Relaxed structures: In3GaP2As2

One point defect at a time was put into In3GaP2As2: In-on-P antisite (next to 2 Ga and 2 In); As vacancy (next to 4 In). The perfect cell has 32 atoms. Its lattice was held, and the atoms relaxed.

In3GaP2As2 (Pmm2), relaxed in PBEsol (VASP):
{"group": "Pmm2", "cell": {"a": 4.142, "b": 4.156, "c": 11.777}, "sites": [["As", "1c", 0.5, 0, 0.0043], ["As", "1c", 0.5, 0, 0.4855], ["Ga", "1d", 0.5, 0.5, 0.3711], ["In", "1a", 0, 0, 0.1384], ["In", "1a", 0, 0, 0.6204], ["In", "1d", 0.5, 0.5, 0.8709], ["P", "1b", 0, 0.5, 0.2642], ["P", "1b", 0, 0.5, 0.7453]]}

A neutral In-on-P antisite (next to 2 Ga and 2 In) in In3GaP2As2 (Pmm2), 32-atom cell, relaxed in PBEsol (VASP):
{"group": "Fmm2", "cell": {"a": 8.312, "b": 16.57, "c": 23.554}, "sites": [["As", "16e", 0.2476, 0.1267, 0.7566], ["As", "16e", 0.2491, 0.1256, 0.4986], ["Ga", "8c", 0, 0.1234, 0.3116], ["Ga", "8c", 0, 0.1398, 0.8158], ["In", "4a", 0, 0, 0.8634], ["In", "8b", 0.25, 0.25, 0.1883], ["In", "8b", 0.25, 0.25, 0.431], ["In", "8c", 0, 0.1229, 0.0653], ["In", "8c", 0, 0.1269, 0.5657], ["In", "8d", 0.2288, 0, 0.4337], ["In", "8d", 0.2457, 0, 0.6906], ["P", "4a", 0, 0, 0.1297], ["P", "4a", 0, 0, 0.3641], ["P", "4a", 0, 0, 0.6263], ["P", "8c", 0, 0.2405, 0.3689], ["P", "8c", 0, 0.2484, 0.127]]}

A neutral As vacancy (next to 4 In) in In3GaP2As2 (Pmm2), 32-atom cell, spin-polarized, relaxed in PBEsol (VASP):
{"group": "Fmm2", "cell": {"a": 8.312, "b": 16.57, "c": 23.554}, "sites": [["As", "4a", 0, 0, 0.1336], ["As", "4a", 0, 0, 0.6292], ["As", "4a", 0, 0, 0.8719], ["As", "8c", 0, 0.2344, 0.369], ["As", "8c", 0, 0.2497, 0.634], ["Ga", "8b", 0.25, 0.25, 0.1925], ["Ga", "8d", 0.2436, 0, 0.6893], ["In", "8b", 0.25, 0.25, 0.436], ["In", "8c", 0, 0.0933, 0.3095], ["In", "8c", 0, 0.1242, 0.0653], ["In", "8c", 0, 0.1273, 0.5638], ["In", "8c", 0, 0.1312, 0.8061], ["In", "8d", 0.2436, 0, 0.439], ["P", "16e", 0.248, 0.1228, 0.2448], ["P", "16e", 0.2494, 0.1264, 0.001]]}
